Relaxed structures: Cd3Hg2S3Te2

In Cd3Hg2S3Te2, every Cd atom was replaced by Be, Mg or Pb. Each began in the structure of Cd3Hg2S3Te2, and the atoms and the lattice relaxed within its symmetry.

Be3Hg2S3Te2 (I-4m2), relaxed in PBEsol (VASP):
{"group": "I-4m2", "cell": {"a": 3.863, "c": 28.641}, "sites": [["Be", "2a", 0, 0, 0], ["Be", "4e", 0, 0, 0.4252], ["Hg", "4e", 0, 0, 0.1931], ["S", "2d", 0, 0.5, 0.75], ["S", "4f", 0, 0.5, 0.5371], ["Te", "4f", 0, 0.5, 0.1242]]}

Be3Hg2S3Te2 (I-4m2), relaxed in r2SCAN (VASP):
{"group": "I-4m2", "cell": {"a": 3.89, "c": 28.936}, "sites": [["Be", "2b", 0, 0, 0.5], ["Be", "4e", 0, 0, 0.0753], ["Hg", "4e", 0, 0, 0.3069], ["S", "2c", 0, 0.5, 0.25], ["S", "4f", 0, 0.5, 0.0372], ["Te", "4f", 0, 0.5, 0.6245]]}

Mg3Hg2S3Te2 (I-4m2), relaxed in PBEsol (VASP):
{"group": "I-4m2", "cell": {"a": 4.323, "c": 29.179}, "sites": [["Hg", "4e", 0, 0, 0.2018], ["Mg", "2a", 0, 0, 0], ["Mg", "4e", 0, 0, 0.4163], ["S", "2d", 0, 0.5, 0.75], ["S", "4f", 0, 0.5, 0.5413], ["Te", "4f", 0, 0.5, 0.1418]]}

Mg3Hg2S3Te2 (I-4m2), relaxed in r2SCAN (VASP):
{"group": "I-4m2", "cell": {"a": 4.332, "c": 29.483}, "sites": [["Hg", "4e", 0, 0, 0.2013], ["Mg", "2a", 0, 0, 0], ["Mg", "4e", 0, 0, 0.4165], ["S", "2d", 0, 0.5, 0.75], ["S", "4f", 0, 0.5, 0.5412], ["Te", "4f", 0, 0.5, 0.141]]}

Pb3Hg2S3Te2 (I-4m2), unstable to distortion according to a learned potential, relaxed in PBEsol (VASP):
{"group": "I-4m2", "cell": {"a": 4.532, "c": 33.813}, "sites": [["Hg", "4e", 0, 0, 0.2883], ["Pb", "2b", 0, 0, 0.5], ["Pb", "4e", 0, 0, 0.1002], ["S", "2c", 0, 0.5, 0.25], ["S", "4f", 0, 0.5, 0.05], ["Te", "4f", 0, 0.5, 0.6626]]}

Pb3Hg2S3Te2 (I-4m2), unstable to distortion according to a learned potential, relaxed in r2SCAN (VASP):
{"group": "I-4m2", "cell": {"a": 4.588, "c": 33.972}, "sites": [["Hg", "4e", 0, 0, 0.2882], ["Pb", "2b", 0, 0, 0.5], ["Pb", "4e", 0, 0, 0.1002], ["S", "2c", 0, 0.5, 0.25], ["S", "4f", 0, 0.5, 0.05], ["Te", "4f", 0, 0.5, 0.6627]]}

Pb3Hg2S3Te2 (I-4m2), held on the lattice of Cd3Hg2S3Te2, relaxed in HSE06 (VASP):
{"group": "I-4m2", "cell": {"a": 4.375, "c": 30.634}, "sites": [["Hg", "4e", 0, 0, 0.2129], ["Pb", "2a", 0, 0, 0], ["Pb", "4e", 0, 0, 0.401], ["S", "2d", 0, 0.5, 0.75], ["S", "4f", 0, 0.5, 0.5496], ["Te", "4f", 0, 0.5, 0.1627]]}

Pb3Hg2S3Te2 (I-4m2), held on the lattice of Cd3Hg2S3Te2, relaxed in PBEsol (VASP):
{"group": "I-4m2", "cell": {"a": 4.341, "c": 30.306}, "sites": [["Hg", "4e", 0, 0, 0.2132], ["Pb", "2a", 0, 0, 0], ["Pb", "4e", 0, 0, 0.4013], ["S", "2d", 0, 0.5, 0.75], ["S", "4f", 0, 0.5, 0.5494], ["Te", "4f", 0, 0.5, 0.1625]]}

Pb3Hg2S3Te2 (I-4m2), held on the lattice of Cd3Hg2S3Te2, relaxed in r2SCAN (VASP):
{"group": "I-4m2", "cell": {"a": 4.386, "c": 30.48}, "sites": [["Hg", "4e", 0, 0, 0.2132], ["Pb", "2a", 0, 0, 0], ["Pb", "4e", 0, 0, 0.4012], ["S", "2d", 0, 0.5, 0.75], ["S", "4f", 0, 0.5, 0.5494], ["Te", "4f", 0, 0.5, 0.1627]]}
